Relaxed structures: InAlNSb

Films of InAlNSb with (11-20) faces were cut to different thicknesses. Each has the bulk's composition, and bare surfaces. Indices refer to the conventional cell of the ordered crystal (P3m1). The in-plane lattice was held at the bulk's, and all atoms relaxed.

The (11-20) surface of InAlNSb (P3m1), 7.7 Å film, relaxed in PBEsol:
16
Lattice="6.5543 0 0 0 6.7103 0 0 0 18.8115" pbc="T T F"
Sb 3.977 5.738 5.714
Al 2.876 3.732 6.967
In 6.401 5.308 7.059
N 1.097 3.624 7.207
Al 2.861 6.522 8.084
N 0.995 6.668 8.341
In 0.475 2.115 8.552
Sb 4.126 2.082 8.585
Sb 4.126 5.437 10.226
In 0.475 5.471 10.259
N 0.995 3.313 10.47
Al 2.861 3.167 10.728
N 1.097 0.269 11.605
Al 2.876 0.376 11.844
In 6.401 1.953 11.752
Sb 3.977 2.383 13.097
